Crystal record: Sr3Fe2O5 (Immm)

The starting structure is Materials Project mp-19218.

Structure relaxed by PBEsol in a DFT program. Relaxed separately: the machine-learned potential SevenNet-0.

Computing times, on virtual CPUs of a shared Intel Xeon (Granite Rapids) server
Method | k-points | One run
PBEsol | 8×8×8 | 31 s on 6 CPUs
r2SCAN | 8×8×8 | 3.5 min on 2 CPUs
HSE06 | 5×5×5 | 8.2 min on 4 CPUs
SevenNet-0 | n/a | under 1 s on 1 CPU
One run is the wall time to compute the 10-atom cell from scratch, at fixed geometry with those k-points, plus any analysis of its bands, orbitals and charges, which differs between methods.

PBEsol often misses the gap of magnetic compounds like this one. Bulk Sr3Fe2O5 was computed with parallel spins. At its relaxed geometry under PBEsol, the lower of two antiparallel starts ends within 15 meV per magnetic atom, so the true order is left open.

The crystal is orthorhombic (Immm). Its primitive cell in JSON:
{"lattice_angstrom": [[-3.5469, 0.0, 0.0], [0.0, 3.7853, 0.0], [1.7735, -1.8927, -10.0105]], "species": ["O", "O", "O", "O", "O", "Fe", "Fe", "Sr", "Sr", "Sr"], "fractional": [[0.8103, 0.8103, 0.6205], [0.1897, 0.1897, 0.3795], [0.9054, 0.4054, 0.8108], [0.0946, 0.5946, 0.1892], [0.0, 0.0, 0.0], [0.9057, 0.9057, 0.8114], [0.0943, 0.0943, 0.1886], [0.6849, 0.6849, 0.3698], [0.3151, 0.3151, 0.6302], [0.5, 0.5, 0.0]]}

Property | PBEsol | SevenNet-0
Formation energy (eV/atom) | −2.180 | n/a
Spin moment per atom (μB) | 0.50 | n/a
Volume per atom (Å³) | 13.44 | 15.08
Bulk modulus (GPa) | 103 | 87

It has no band gap in PBEsol, and the states at the Fermi level are mainly Fe d. The hybrid HSE06 in a DFT program disagrees on the spin moment per atom, giving 0.80 μB. r2SCAN in a DFT program disagrees on the spin moment per atom, giving 0.67 μB.

The measured lattice constant a is 3.51685 Å (Kageyama et al., 2008), while PBEsol gives 3.547 Å. The measured lattice constant b is 3.95405 Å (Kageyama et al., 2008), while PBEsol gives 3.785 Å. The measured lattice constant c is 20.9173 Å (Kageyama et al., 2008), while PBEsol gives 20.021 Å. The measured volume per atom is 14.54 Å³ (Kageyama et al., 2008), while PBEsol gives 13.44 Å³.

At 0 K, PBEsol finds no imaginary vibration at the zone centre.